Crystal record: LiFeS2O8 (P21)

The starting structure is Materials Project mp-1222472.

Method
VASP relaxed the atoms and the lattice in PBE+U, with PBE PAW potentials (Li_sv, O, S, Fe_pv), a 520 eV cutoff, Gaussian smearing of 0.05 eV, U = 5.3 eV on Fe d and 5×3×3 k-points along the computed cell's own vectors. r2SCAN was run once at that geometry, with no U, from the same starting spins. The spins are collinear and spin–orbit coupling is left out, so no moment has an orbital part. An atom's moment is the part within a sphere round it, so the atoms' moments needn't add up to the cell's. In a test, such moments on V to Ni lay typically 0.2 to 0.4 μB from measured ordered moments. In a test, a search of spin orders like the one below ended with antiparallel spins for three in four known antiferromagnets, and with parallel ones for seven in eight ferromagnets.

Computing times, on virtual CPUs of a shared server
Method | k-points | Work | Runs | Total CPU time
PBE+U (VASP) | 5×3×3 | 1 cell of 24 atoms, relaxed | 8 | 84 min
r2SCAN (VASP) | 5×3×3 | 1 cell of 24 atoms, fixed geometry | 1 | 46 min
A total includes any relaxation, mostly from another method's geometry, and further runs for band edges, spin states, other properties or references, whose cells and meshes can differ.

The PBE+U formation energy is against the pure elements, each relaxed by the same method but with no U on Fe. It includes the fitted corrections of Wang et al. (2021) that the Materials Project uses: −0.687 eV for each O and −2.256 eV for each Fe. In a test on known compounds, such values lay typically 0.05 eV per atom from measured enthalpies, and over 0.18 in one case of ten. It doesn't show whether the crystal is stable against other compounds.

Structure
The crystal is monoclinic (P21). Its 24-atom cell in JSON:
{"lattice_angstrom": [[4.8821, 0.0, -0.0263], [0.0, 8.4422, 0.0], [-0.6909, 0.0, 6.8975]], "species": ["Li", "Li", "O", "O", "O", "O", "O", "O", "O", "O", "O", "O", "O", "O", "O", "O", "O", "O", "S", "S", "S", "S", "Fe", "Fe"], "fractional": [[0.3074, 0.5267, 0.7126], [0.6926, 0.0267, 0.2874], [0.0643, 0.1445, 0.6905], [0.9357, 0.6445, 0.3095], [0.4427, 0.8553, 0.8139], [0.5573, 0.3553, 0.1861], [0.5041, 0.621, 0.4543], [0.4959, 0.121, 0.5457], [0.9995, 0.3711, 0.0589], [0.0005, 0.8711, 0.9411], [0.7916, 0.8555, 0.514], [0.2084, 0.3555, 0.486], [0.6992, 0.1449, 0.9851], [0.3008, 0.6449, 0.0149], [0.9386, 0.6047, 0.6599], [0.0614, 0.1047, 0.3401], [0.5827, 0.399, 0.8374], [0.4173, 0.899, 0.1626], [0.7981, 0.6781, 0.4887], [0.2019, 0.1781, 0.5113], [0.7062, 0.3225, 0.0111], [0.2938, 0.8225, 0.9889], [0.2484, 0.5003, 0.2455], [0.7516, 0.0003, 0.7545]]}

Spin moments in μB, in the same order of atoms:
PBE+U: 0.00 0.00 −0.06 0.06 −0.06 0.06 0.06 −0.06 0.08 −0.08 −0.05 0.05 −0.05 0.05 0.01 −0.01 0.01 −0.01 0.00 0.00 0.00 0.00 4.35 −4.35
r2SCAN: 0.00 0.00 −0.08 0.08 −0.08 0.08 0.07 −0.07 0.10 −0.10 −0.06 0.06 −0.07 0.07 0.01 −0.01 0.01 −0.01 0.00 0.00 0.00 0.00 4.19 −4.19

Results
Net spin moment of the 24-atom cell: PBE+U gives 0.00 μB, r2SCAN gives 0.00 μB
Formation energy: PBE+U gives −1.958 eV/atom
Volume: PBE+U gives 11.84 Å³ per atom

In PBE+U the state given has antiparallel spins that cancel, and a gap at the computed k-points. Its spins started with sizes of 5 μB on Fe. The crystal was first relaxed from a start with parallel spins, and one other pattern of signs was then tried at that geometry. That lay 17 meV per atom of Fe below the first state, so it was relaxed in its turn and is the one given. The first had parallel spins, with a net moment of 10.00 μB for this cell. An order that wasn't tried may lie lower. The relaxation kept the symmetry of the atoms and their starting spins. Any distortions of under 0.02 Å were then averaged out.